Relaxed structures: Nb3Au

A uniaxial stress strained Nb3Au along [110]. Positive strain is tensile. The atoms and the rest of the lattice relaxed, so that the only stress is the imposed one.

Nb3Au (Pm-3n), +1.5% uniaxial strain along [110], relaxed in PBEsol (VASP):
{"group": "Cccm", "cell": {"a": 7.243, "b": 7.422, "c": 5.162}, "sites": [["Au", "4e", 0.25, 0.25, 0], ["Nb", "4b", 0, 0.5, 0.25], ["Nb", "8l", 0.1265, 0.1233, 0.5]]}

Nb3Au (Pm-3n), +3% uniaxial strain along [110], relaxed in PBEsol (VASP):
{"group": "Cccm", "cell": {"a": 7.182, "b": 7.531, "c": 5.152}, "sites": [["Au", "4e", 0.25, 0.25, 0], ["Nb", "4b", 0, 0.5, 0.25], ["Nb", "8l", 0.1279, 0.1219, 0.5]]}

Nb3Au (Pm-3n), +4.5% uniaxial strain along [110], relaxed in PBEsol (VASP):
{"group": "Cccm", "cell": {"a": 7.128, "b": 7.641, "c": 5.142}, "sites": [["Au", "4e", 0.25, 0.25, 0], ["Nb", "4b", 0, 0.5, 0.25], ["Nb", "8l", 0.129, 0.1208, 0.5]]}

Nb3Au (Pm-3n), +4.5% uniaxial strain along [110], other dimensions held, relaxed in PBEsol (VASP):
{"group": "Cccm", "cell": {"a": 7.312, "b": 7.641, "c": 5.17}, "sites": [["Au", "4e", 0.25, 0.25, 0], ["Nb", "4b", 0, 0.5, 0.25], ["Nb", "8l", 0.1273, 0.1216, 0.5]]}
